Relaxed structures: WS2

The amount of As in a sheet of WS2 was varied, by putting it in place of one S atom in cells of 36, 21 and 12 atoms. In each cell the atoms and the in-plane lattice relaxed.

As substituting for S in a sheet of WS2, 4.17% As, relaxed in PBE (VASP):
36
Lattice="9.5664 5.5232 0 -9.5664 5.5232 0 0 0 16.1761" pbc="T T F"
S -3.191 1.843 6.508
S 0 1.841 6.528
S 3.191 1.843 6.508
S -4.782 4.602 6.51
S -1.597 4.604 6.508
S 1.597 4.604 6.508
S 4.782 4.602 6.51
S -3.189 7.364 6.505
S 0 7.366 6.51
S 3.189 7.364 6.505
S -1.594 10.123 6.508
S 1.594 10.123 6.508
W -1.592 0.922 8.086
W 1.592 0.922 8.086
W -3.188 3.682 8.08
W 0 3.68 8.086
W 3.188 3.682 8.08
W -4.781 6.445 8.079
W -1.597 6.445 8.079
W 1.597 6.445 8.079
W 4.781 6.445 8.079
W -3.188 9.203 8.079
W 0 9.206 8.08
W 3.188 9.203 8.079
S -3.189 1.84 9.653
S 3.189 1.84 9.653
S -7.971 4.603 9.653
S -4.783 4.602 9.651
S -1.594 4.603 9.653
S 1.594 4.603 9.653
S 4.783 4.602 9.651
S 7.971 4.603 9.653
S -3.189 7.364 9.653
S 0 7.365 9.651
S 3.189 7.364 9.653
As 0 1.841 9.906

As substituting for S in a sheet of WS2, 7.14% As, spin-polarized, relaxed in PBE (VASP):
21
Lattice="8.012 -2.7754 0 -1.6024 8.3263 0 0 0 16.1761" pbc="T T F"
S 4.808 -0.918 6.512
S 0 1.85 6.537
S 3.208 1.852 6.515
S 6.406 1.852 6.515
S 1.608 4.622 6.512
S 4.807 4.622 6.515
S -0.006 7.398 6.512
W 6.408 -1.849 8.082
W 1.602 0.923 8.082
W 4.806 0.928 8.076
W 0.002 3.701 8.082
W 3.208 3.7 8.076
W 6.407 3.699 8.076
W 1.602 6.476 8.067
S 4.805 -0.925 9.634
S 3.204 1.85 9.637
S 6.41 1.85 9.637
S 1.604 4.628 9.634
S 4.807 4.626 9.637
S 0.001 7.399 9.634
As 0 1.85 9.876

As substituting for S in a sheet of WS2, 12.5% As, spin-polarized, relaxed in PBE (VASP):
12
Lattice="6.4169 0 0 -3.2085 5.5572 0 0 0 16.1761" pbc="T T F"
S 0 1.852 6.515
S 3.208 1.858 6.508
S -1.609 4.628 6.508
S 1.609 4.628 6.508
W 1.594 0.932 8.068
W 4.823 0.932 8.068
W 0 3.693 8.068
W 3.208 3.705 8.066
S 3.208 1.853 9.621
S -1.605 4.631 9.621
S 1.605 4.631 9.621
As 0 1.852 9.885
